Relaxed structures: B7N4P3

Hydrostatic pressure was applied to B7N4P3. The atoms and the lattice relaxed at each pressure.

B7N4P3 (I-4m2), at 1.5 GPa, relaxed in r2SCAN (VASP):
{"group": "I-4m2", "cell": {"a": 2.846, "c": 27.998}, "sites": [["B", "2b", 0, 0, 0.5], ["B", "4e", 0, 0, 0.0609], ["B", "4e", 0, 0, 0.2077], ["B", "4e", 0, 0, 0.378], ["N", "4f", 0, 0.5, 0.0911], ["N", "4f", 0, 0.5, 0.5305], ["P", "2c", 0, 0.5, 0.25], ["P", "4f", 0, 0.5, 0.6655]]}

B7N4P3 (I-4m2), at 1.5 GPa, relaxed in PBEsol (VASP):
{"group": "I-4m2", "cell": {"a": 2.834, "c": 27.994}, "sites": [["B", "2b", 0, 0, 0.5], ["B", "4e", 0, 0, 0.0607], ["B", "4e", 0, 0, 0.2075], ["B", "4e", 0, 0, 0.3788], ["N", "4f", 0, 0.5, 0.0907], ["N", "4f", 0, 0.5, 0.5304], ["P", "2c", 0, 0.5, 0.25], ["P", "4f", 0, 0.5, 0.6651]]}

B7N4P3 (I-4m2), at 3 GPa, relaxed in r2SCAN (VASP):
{"group": "I-4m2", "cell": {"a": 2.84, "c": 27.947}, "sites": [["B", "2b", 0, 0, 0.5], ["B", "4e", 0, 0, 0.0609], ["B", "4e", 0, 0, 0.2077], ["B", "4e", 0, 0, 0.378], ["N", "4f", 0, 0.5, 0.0911], ["N", "4f", 0, 0.5, 0.5305], ["P", "2c", 0, 0.5, 0.25], ["P", "4f", 0, 0.5, 0.6655]]}

B7N4P3 (I-4m2), at 3 GPa, relaxed in PBEsol (VASP):
{"group": "I-4m2", "cell": {"a": 2.829, "c": 27.942}, "sites": [["B", "2b", 0, 0, 0.5], ["B", "4e", 0, 0, 0.0607], ["B", "4e", 0, 0, 0.2075], ["B", "4e", 0, 0, 0.3788], ["N", "4f", 0, 0.5, 0.0907], ["N", "4f", 0, 0.5, 0.5304], ["P", "2c", 0, 0.5, 0.25], ["P", "4f", 0, 0.5, 0.6651]]}

B7N4P3 (I-4m2), at 4.5 GPa, relaxed in r2SCAN (VASP):
{"group": "I-4m2", "cell": {"a": 2.835, "c": 27.897}, "sites": [["B", "2b", 0, 0, 0.5], ["B", "4e", 0, 0, 0.0609], ["B", "4e", 0, 0, 0.2077], ["B", "4e", 0, 0, 0.378], ["N", "4f", 0, 0.5, 0.0911], ["N", "4f", 0, 0.5, 0.5305], ["P", "2c", 0, 0.5, 0.25], ["P", "4f", 0, 0.5, 0.6655]]}

B7N4P3 (I-4m2), at 4.5 GPa, relaxed in PBEsol (VASP):
{"group": "I-4m2", "cell": {"a": 2.824, "c": 27.893}, "sites": [["B", "2b", 0, 0, 0.5], ["B", "4e", 0, 0, 0.0607], ["B", "4e", 0, 0, 0.2075], ["B", "4e", 0, 0, 0.3789], ["N", "4f", 0, 0.5, 0.0907], ["N", "4f", 0, 0.5, 0.5304], ["P", "2c", 0, 0.5, 0.25], ["P", "4f", 0, 0.5, 0.6651]]}
